MnBiRu2O6 (R3)

MnBiRu2O6 was derived from TiBiFe2O6 (R3; itself made from BiFeO3 by substitution) by replacing Ti by Mn, then replacing Fe by Ru.

PBEsol: plane-wave DFT (GPAW), gave the structure
CHGNet 0.3.0: machine-learned potential, relaxed for itself

Computing times, on virtual CPUs of a shared server
Method | k-points | One run
PBEsol (GPAW) | 8×8×8 | 6.1 min on 8 CPUs
CHGNet 0.3.0 | n/a | under 1 s on 1 CPU
One run is the wall time to compute the 10-atom cell from scratch, at fixed geometry with those k-points, plus any analysis of its bands, orbitals and charges, which differs between methods.

PBEsol often misses the gap of magnetic compounds like this one. The formation energy's elemental references include antiferromagnetic fcc Mn. The density of states is a broadened average over interpolated bands, and can be 20% or more from the value at the Fermi level itself. The spins were started parallel, and another order may lie lower. A review of the runs doubts the density of states, as the average over energy may be far from the value at the Fermi level itself, and can even change the other way.

Trigonal, R3 (No. 146, hexagonal axes), with a = 5.258 Å, c = 14.124 Å
O 9b (0.3275, 0.3247, 0.2059), 9b (0.0313, 0.4128, 0.0561)
Mn 3a (0, 0, 0.4810)
Ru 3a (0, 0, 0.7955), 3a (0, 0, 0.2831)
Bi 3a (0, 0, 0.0007)

At 0 K, CHGNet 0.3.0 finds no imaginary vibration in a supercell of 80 atoms.

Property | Method and value
Formation energy (eV/atom) | PBEsol gives −1.017
Spin moment per atom (μB) | PBEsol gives 0.20
Volume per atom (Å³) | PBEsol gives 11.27, CHGNet 0.3.0 gives 11.96
Bulk modulus (GPa) | CHGNet 0.3.0 gives 131
Density of states within 0.4 eV of E_F (states/eV per atom) | PBEsol gives 0.53

It has no band gap in PBEsol, and the states at the Fermi level are mainly Ru d.